Trigonal Fe3Co3Ga2 from first principles

Fe3Co3Ga2 was derived from Mn3Co3Ga2 (R-3m; itself made from Fe3Si by substitution) by replacing Mn by Fe.

How was it computed?
The geometry is from PBE (GPAW, 650 eV cutoff) under symmetry constraints. Values from the machine-learned potential SevenNet-l3i5 follow a separate relaxation.

Computing times, on virtual CPUs of a shared server
Method | k-points | One run
PBE (GPAW) | 11×11×11 | 13 min on 8 CPUs
SevenNet-l3i5 | n/a | under 1 s on 1 CPU
One run is the wall time to compute the 8-atom cell from scratch, at fixed geometry with those k-points, plus any analysis of its bands, orbitals and charges, which differs between methods.

Bulk Fe3Co3Ga2 was computed with one antiparallel order, which can lower its symmetry. At its relaxed geometry under PBE, the parallel order ends about 90 meV per magnetic atom lower, so the moment, gap and stability given are not the ground state's.

Where are the atoms?
The crystal is trigonal, R-3m (No. 166, hexagonal axes), with a = 4.052 Å, c = 20.243 Å. Its sites are Fe 6c (0, 0, 0.3719), 3b (0, 0, 1/2); Co 3a (0, 0, 0), 6c (0, 0, 0.1261); Ga 6c (0, 0, 0.2469).

What is known of its stability?
At 0 K, SevenNet-l3i5 finds it unstable against strain.

What does the calculation predict?
Property | Method and value
Formation energy (eV/atom) | SevenNet-l3i5 gives −0.162
Volume per atom (Å³) | SevenNet-l3i5 gives 11.79